Relaxed structures: Pb2ZrTiO6

Biaxial strain was applied to Pb2ZrTiO6 in the (001) plane. Positive strain is tensile. The atoms and the rest of the lattice relaxed, so that the only stress is the imposed one.

Pb2ZrTiO6 (I4/m), -1.2% biaxial strain in the (001) plane, relaxed in PBEsol (Quantum ESPRESSO):
{"group": "I4/m", "cell": {"a": 5.584, "c": 8.195}, "sites": [["O", "4e", 0, 0, 0.2568], ["O", "8h", 0.1961, 0.7124, 0.5], ["Pb", "4d", 0, 0.5, 0.25], ["Ti", "2b", 0, 0, 0.5], ["Zr", "2a", 0, 0, 0]]}

Pb2ZrTiO6 (I4/m), +1.2% biaxial strain in the (001) plane, relaxed in PBEsol (Quantum ESPRESSO):
{"group": "I4/m", "cell": {"a": 5.72, "c": 8.044}, "sites": [["O", "4e", 0, 0, 0.2579], ["O", "8h", 0.2052, 0.7202, 0.5], ["Pb", "4d", 0, 0.5, 0.25], ["Ti", "2b", 0, 0, 0.5], ["Zr", "2a", 0, 0, 0]]}

Pb2ZrTiO6 (I4/m), +2.4% biaxial strain in the (001) plane, relaxed in PBEsol (Quantum ESPRESSO):
{"group": "I4/m", "cell": {"a": 5.788, "c": 7.979}, "sites": [["O", "4e", 0, 0, 0.2584], ["O", "8h", 0.2088, 0.7229, 0.5], ["Pb", "4d", 0, 0.5, 0.25], ["Ti", "2b", 0, 0, 0.5], ["Zr", "2a", 0, 0, 0]]}

Pb2ZrTiO6 (I4/m), +2.4% biaxial strain in the (001) plane, other dimensions held, relaxed in PBEsol (Quantum ESPRESSO):
{"group": "I4/m", "cell": {"a": 5.788, "c": 8.115}, "sites": [["O", "4e", 0, 0, 0.2579], ["O", "8h", 0.2075, 0.7221, 0.5], ["Pb", "4d", 0, 0.5, 0.25], ["Ti", "2b", 0, 0, 0.5], ["Zr", "2a", 0, 0, 0]]}
